Relaxed structures: Au2Cu8Ge

Films of Au2Cu8Ge were cut with (100) or (110) faces. Each has the bulk's composition, and bare surfaces. Indices refer to the conventional cell of the ordered crystal (C2/m). The in-plane lattice was held at the bulk's, and all atoms relaxed.

Au2Cu8Ge (C2/m), relaxed in PBEsol:
{"group": "C2/m", "cell": {"a": 12.88, "b": 5.196, "c": 4.507, "beta": 102.08}, "sites": [["Au", "4i", 0.162, 0.5, 0.283], ["Cu", "4g", 0, 0.2426, 0], ["Cu", "4i", 0.1663, 0, 0.2735], ["Cu", "8j", 0.1628, 0.2468, 0.7797], ["Ge", "2c", 0, 0, 0.5]]}

Au2Cu8Ge (C2/m), relaxed in r2SCAN+SOC:
{"group": "C2/m", "cell": {"a": 12.955, "b": 5.236, "c": 4.514, "beta": 102.35}, "sites": [["Au", "4i", 0.1627, 0.5, 0.2776], ["Cu", "4g", 0, 0.2415, 0], ["Cu", "4i", 0.1665, 0, 0.2722], ["Cu", "8j", 0.1621, 0.2469, 0.7754], ["Ge", "2c", 0, 0, 0.5]]}

The (100) surface of Au2Cu8Ge (C2/m), 12.6 Å film, relaxed in r2SCAN:
22
Lattice="4.5197 0 0 0 5.2443 0 0 0 23.4862" pbc="T T F"
Au 2.076 0 6.43
Cu 2.088 2.622 6.546
Cu 4.317 1.32 6.617
Cu 4.317 3.924 6.617
Cu 1.361 1.345 8.573
Ge 3.612 2.622 8.629
Cu 1.361 3.9 8.573
Au 0.528 0 10.625
Cu 2.798 1.323 10.64
Cu 2.798 3.921 10.64
Cu 0.576 2.622 10.688
Cu 3.48 0 12.798
Cu 1.258 1.299 12.846
Cu 1.258 3.945 12.846
Au 3.528 2.622 12.861
Ge 0.444 0 14.858
Cu 2.695 1.278 14.913
Cu 2.695 3.967 14.913
Cu 1.967 0 16.94
Cu 4.258 1.302 16.869
Cu 4.258 3.942 16.869
Au 1.98 2.622 17.056

The (100) surface of Au2Cu8Ge (C2/m), 12.6 Å film, relaxed in PBEsol:
22
Lattice="4.5073 0 0 0 5.1965 0 0 0 23.4862" pbc="T T F"
Au 2.099 0 6.464
Cu 4.328 1.308 6.622
Cu 2.099 2.598 6.566
Cu 4.328 3.889 6.622
Cu 1.355 1.322 8.587
Ge 3.6 2.598 8.64
Cu 1.355 3.874 8.587
Au 0.506 0 10.631
Cu 2.777 1.31 10.65
Cu 0.569 2.598 10.689
Cu 2.777 3.886 10.65
Cu 3.476 0 12.798
Cu 1.268 1.288 12.836
Cu 1.268 3.909 12.836
Au 3.538 2.598 12.855
Ge 0.444 0 14.846
Cu 2.69 1.276 14.899
Cu 2.69 3.921 14.899
Cu 1.946 0 16.92
Cu 4.223 1.29 16.864
Cu 4.223 3.906 16.864
Au 1.946 2.598 17.023

The (100) surface of Au2Cu8Ge (C2/m), 12.6 Å film, relaxed in r2SCAN+SOC:
22
Lattice="4.5146 0 0 0 5.2355 0 0 0 23.4862" pbc="T T F"
Au 2.059 0 6.439
Cu 2.071 2.618 6.545
Cu 4.298 1.314 6.612
Cu 4.298 3.922 6.612
Cu 1.345 1.338 8.575
Ge 3.596 2.618 8.621
Cu 1.345 3.898 8.575
Au 0.532 0 10.636
Cu 2.797 1.319 10.635
Cu 2.797 3.917 10.635
Cu 0.573 2.618 10.688
Cu 3.478 0 12.798
Cu 1.254 1.299 12.851
Au 3.519 2.618 12.85
Cu 1.254 3.937 12.851
Ge 0.455 0 14.865
Cu 2.706 1.28 14.911
Cu 2.706 3.956 14.911
Cu 1.98 0 16.941
Cu 4.267 1.304 16.874
Cu 4.267 3.931 16.874
Au 1.992 2.618 17.047

The (110) surface of Au2Cu8Ge (C2/m), 9.6 Å film, relaxed in r2SCAN:
22
Lattice="4.5197 -0.0086 0 -1.3648 6.8509 0 0 0 21.7386" pbc="T T F"
Cu 3.102 3.428 6.685
Au 2.353 5.863 6.811
Cu -0.026 1.488 7.311
Cu 0.795 3.882 7.65
Cu 0.088 6.379 7.975
Ge 2.209 1.88 8.305
Cu 3.041 4.383 8.917
Cu 3.751 0.011 9.25
Cu -0.03 2.475 9.614
Au 0.775 4.898 10.096
Cu 1.481 0.595 10.387
Cu 3.027 5.372 11.352
Au 3.734 1.069 11.643
Cu 0.018 3.501 12.124
Cu 0.757 5.956 12.489
Cu 1.468 1.584 12.821
Ge 2.299 4.087 13.434
Cu 3.055 6.438 13.763
Cu 3.713 2.085 14.089
Cu 0.014 4.488 14.427
Au 2.155 0.104 14.928
Cu 1.406 2.539 15.054

The (110) surface of Au2Cu8Ge (C2/m), 9.6 Å film, relaxed in PBEsol:
22
Lattice="4.5073 0.0002 0 -1.3478 6.8122 0 0 0 21.7386" pbc="T T F"
Cu 3.078 3.421 6.698
Au 2.345 5.857 6.855
Cu -0.023 1.494 7.329
Cu 0.783 3.881 7.655
Cu 0.09 6.364 8.008
Ge 2.204 1.903 8.359
Cu 3.054 4.38 8.921
Cu 3.735 0.035 9.264
Cu -0.025 2.471 9.637
Au 0.801 4.873 10.094
Cu 1.464 0.588 10.405
Cu 3.043 5.356 11.334
Au 3.707 1.072 11.645
Cu 0.026 3.473 12.102
Cu 0.773 5.909 12.475
Cu 1.454 1.564 12.817
Ge 2.304 4.041 13.38
Cu 3.069 6.392 13.731
Cu 3.724 2.064 14.083
Cu 0.024 4.45 14.41
Au 2.163 0.088 14.884
Cu 1.43 2.523 15.04

The (110) surface of Au2Cu8Ge (C2/m), 9.6 Å film, relaxed in r2SCAN+SOC:
22
Lattice="4.5146 -0.0117 0 -1.368 6.8513 0 0 0 21.7386" pbc="T T F"
Cu 3.094 3.434 6.684
Au 2.344 5.86 6.83
Cu -0.035 1.486 7.31
Cu 0.789 3.883 7.655
Cu 0.082 6.379 7.975
Ge 2.201 1.877 8.296
Cu 3.025 4.376 8.924
Cu 3.745 0.009 9.256
Cu -0.031 2.477 9.619
Au 0.76 4.902 10.096
Cu 1.485 0.6 10.387
Cu 3.014 5.364 11.352
Au 3.739 1.061 11.643
Cu 0.016 3.498 12.119
Cu 0.754 5.955 12.483
Cu 1.474 1.587 12.815
Ge 2.298 4.086 13.442
Cu 3.049 6.436 13.764
Cu 3.71 2.08 14.084
Cu 0.02 4.49 14.429
Au 2.155 0.104 14.909
Cu 1.405 2.529 15.054
